Relaxed structures from a DFT study of Pb on Si's site in SiO2 (P3221)

They can include metastable forms and reference structures, such as a clean host or a free molecule. Learned potentials proposed many of the starting structures, and made any amorphous part.

A periodic cell (O48PbSi23, charge +2), relaxed in HSE06:
72
Lattice="-4.9196 -8.521 0 -9.8392 0 0 0 0 -10.8317" pbc="T T T"
Si -8.459 -6.392 -10.803
Si -6.194 -2.073 -10.78
O -11.828 -5.791 -10.285
O -6.999 -6.248 -10.101
O -2.314 -2.637 -9.984
O -4.821 -1.807 -9.988
O -9.678 -1.727 -9.968
O -9.489 -6.848 -9.651
O -7.259 -2.701 -9.736
O -4.392 -6.515 -9.579
Si -10.973 -6.551 -9.13
Si -3.545 -2.151 -9.083
Si -5.911 -6.213 -8.974
Si -8.676 -2.598 -9.018
O -11.709 -7.979 -8.856
O -9.272 -3.991 -8.519
O -3.081 -0.809 -8.3
Pb -13.568 -8.251 -8.133
O -5.938 -7.608 -8.032
O -5.944 -4.938 -8.026
O -3.849 -3.34 -8.035
O -11 -5.711 -7.747
O -8.582 -1.67 -7.665
Si -7.187 -8.472 -7.241
Si -10.067 -4.506 -7.194
Si -4.931 -4.053 -7.094
O -8.166 -7.422 -6.566
O -10.951 -3.36 -6.51
O -5.816 -2.871 -6.404
O -4.108 -5.23 -6.244
O -1.373 -0.788 -6.226
O -8.997 -5.003 -6.107
O -12.963 -7.935 -6.016
O -6.707 -0.007 -5.964
Si -8.397 -6.309 -5.406
Si -1.426 -2.209 -5.435
Si -6.405 -1.681 -5.435
Si -13.291 -6.308 -5.232
O -2.913 -2.426 -4.874
O -6.961 -5.957 -4.764
O -7.745 -2.204 -4.785
O -11.865 -5.93 -4.665
O -5.231 -1.381 -4.389
O -9.419 -6.876 -4.294
O -4.535 -6.766 -4.163
O -10.264 -2.1 -4.199
Si -3.975 -2.14 -3.7
Si -10.813 -6.539 -3.562
Si -6.033 -6.528 -3.573
Si -8.794 -2.217 -3.567
O -6.609 -7.928 -3.058
O -4.383 -3.595 -3.124
O -11.455 -7.84 -2.877
O -8.671 -3.641 -2.822
O -3.445 -1.239 -2.483
O -8.523 -1.002 -2.543
O -10.626 -5.405 -2.449
O -5.985 -5.492 -2.346
Si -2.546 -0.061 -1.865
Si -12.452 -8.5 -1.797
Si -9.69 -4.3 -1.759
Si -5.115 -4.239 -1.843
O -10.636 -3.138 -1.188
O -8.404 -7.482 -1.147
O -13.326 -7.328 -1.086
O -6.028 -3.142 -1.134
O -4.062 -4.768 -0.722
O -1.555 -0.648 -0.735
O -8.848 -4.953 -0.555
O -6.714 -0.709 -0.62
Si -13.267 -6.08 -0.091
Si -10.98 -2.049 -0.076

A periodic cell (O48PbSi23, charge -2), relaxed in r2SCAN:
72
Lattice="-4.9196 -8.521 0 -9.8392 0 0 0 0 -10.8317" pbc="T T T"
Si -8.411 -6.255 -10.816
Si -13.313 -6.19 -10.763
Si -10.914 -2.06 -10.808
Si -6.145 -2.089 -10.812
O -11.853 -5.934 -10.161
O -4.676 -1.838 -10.212
O -6.989 -5.936 -10.113
O -9.495 -1.861 -10.067
O -9.448 -6.904 -9.798
O -2.187 -2.53 -9.747
O -4.529 -6.553 -9.592
O -7.107 -2.651 -9.639
O -9.272 -4.359 -9.104
Si -8.623 -2.871 -9.111
Si -3.606 -2.196 -9.064
Si -10.882 -6.678 -9.027
Si -5.965 -6.29 -8.912
O -11.446 -8.122 -8.724
O -6.424 -7.67 -8.218
O -4.037 -3.481 -8.209
O -3.457 -0.912 -8.119
O -5.996 -5.099 -7.817
O -10.712 -5.707 -7.744
O -8.883 -2.755 -7.522
Si -9.798 -4.326 -7.415
Pb -8.204 -0.14 -7.419
Si -7.4 -8.511 -7.25
Si -5.101 -3.958 -7.081
O -13.478 -6.581 -6.876
O -11.006 -3.521 -6.552
O -6.001 -2.7 -6.639
O -8.31 -7.549 -6.367
O -8.786 -4.954 -6.266
O -1.546 -0.897 -6.316
O -4.363 -4.446 -5.719
O -6.751 -0.311 -5.718
Si -10.974 -2.263 -5.556
Si -3.685 -5.921 -5.459
Si -8.52 -6.27 -5.415
Si -6.124 -1.705 -5.343
O -9.554 -1.91 -4.86
O -4.628 -1.6 -4.688
O -7.162 -6.006 -4.582
O -12.132 -5.788 -4.645
O -9.668 -6.668 -4.357
O -4.639 -6.727 -4.392
O -2.187 -2.524 -4.346
O -7.03 -2.484 -4.208
Si -8.527 -2.252 -3.671
Si -11.086 -6.457 -3.638
Si -6.014 -6.542 -3.602
Si -3.595 -2.223 -3.631
O -6.415 -7.979 -2.983
O -9.022 -3.631 -2.999
O -11.561 -7.831 -2.929
O -4.136 -3.577 -2.943
O -8.557 -1.067 -2.548
O -5.86 -5.488 -2.389
O -10.891 -5.407 -2.417
O -3.387 -1.16 -2.42
Si -9.898 -4.298 -1.828
Si -4.998 -4.277 -1.781
Si -7.582 0.001 -1.813
Si -2.428 -0.029 -1.797
O -8.208 -7.369 -1.156
O -10.809 -3.167 -1.135
O -6.028 -3.236 -1.117
O -13.355 -7.387 -1.039
O -8.861 -4.932 -0.788
O -3.982 -4.833 -0.657
O -6.68 -0.771 -0.723
O -1.493 -0.653 -0.635
